Relaxed structures: YCu2Si2

The outermost plane of Cu on both faces of a (100) film of YCu2Si2 was replaced by Ni, Ag or Au. The film has 20 atoms in its cell. They relaxed, at the in-plane lattice that an earlier step gave it.

A (100) film of YCu2Si2, about 8 Å thick, relaxed in PBEsol:
20
Lattice="9.8859 0 0 0 3.928 0 0 0 18.8925" pbc="T T F"
Si 1.188 1.964 6.356
Si 8.698 1.964 6.356
Cu 2.383 0 6.614
Cu 7.503 0 6.614
Y 4.943 1.964 6.609
Si 3.767 0 8.447
Si 6.118 0 8.447
Cu 2.437 1.964 8.449
Cu 7.449 1.964 8.449
Y 0 0 8.473
Cu 2.506 0 10.444
Cu 7.379 0 10.444
Si 1.175 1.964 10.446
Y 4.943 1.964 10.419
Si 8.71 1.964 10.446
Y 0 0 12.284
Cu 2.56 1.964 12.278
Cu 7.326 1.964 12.278
Si 3.755 0 12.536
Si 6.131 0 12.536

A (100) film of YCu2Si2, about 8 Å thick, with Ni for the outermost Cu, relaxed in PBEsol:
20
Lattice="9.8859 0 0 0 3.928 0 0 0 19.1813" pbc="T T F"
Si 1.262 1.964 6.501
Si 8.624 1.964 6.501
Ni 2.356 0 6.845
Ni 7.53 0 6.845
Y 4.943 1.964 6.762
Y 0 0 8.545
Si 3.759 0 8.592
Si 6.127 0 8.592
Cu 2.442 1.964 8.594
Cu 7.444 1.964 8.594
Cu 2.501 0 10.587
Cu 7.385 0 10.587
Si 1.184 1.964 10.589
Y 4.943 1.964 10.636
Si 8.702 1.964 10.589
Ni 2.587 1.964 12.336
Ni 7.299 1.964 12.336
Y 0 0 12.419
Si 3.681 0 12.68
Si 6.205 0 12.68

A (100) film of YCu2Si2, about 8 Å thick, with Ag for the outermost Cu, relaxed in PBEsol:
20
Lattice="9.8859 0 0 0 3.928 0 0 0 19.1813" pbc="T T F"
Ag 2.529 0 6.489
Ag 7.357 0 6.489
Si 1.137 1.964 6.485
Si 8.749 1.964 6.485
Y 4.943 1.964 6.716
Y 0 0 8.599
Si 3.78 0 8.628
Si 6.106 0 8.628
Cu 2.447 1.964 8.6
Cu 7.439 1.964 8.6
Cu 2.496 0 10.581
Cu 7.39 0 10.581
Si 1.163 1.964 10.554
Y 4.943 1.964 10.583
Si 8.723 1.964 10.554
Y 0 0 12.465
Si 3.806 0 12.696
Si 6.08 0 12.696
Ag 2.414 1.964 12.693
Ag 7.472 1.964 12.693

A (100) film of YCu2Si2, about 8 Å thick, with Au for the outermost Cu, relaxed in PBEsol:
20
Lattice="9.8859 0 0 0 3.928 0 0 0 19.1813" pbc="T T F"
Si 1.155 1.964 6.376
Si 8.731 1.964 6.376
Au 2.494 0 6.577
Au 7.392 0 6.577
Y 4.943 1.964 6.698
Y 0 0 8.602
Si 3.789 0 8.648
Si 6.097 0 8.648
Cu 2.45 1.964 8.601
Cu 7.436 1.964 8.601
Si 1.154 1.964 10.534
Si 8.732 1.964 10.534
Cu 2.493 0 10.58
Cu 7.393 0 10.58
Y 4.943 1.964 10.579
Y 0 0 12.483
Au 2.449 1.964 12.605
Au 7.437 1.964 12.605
Si 3.788 0 12.805
Si 6.098 0 12.805
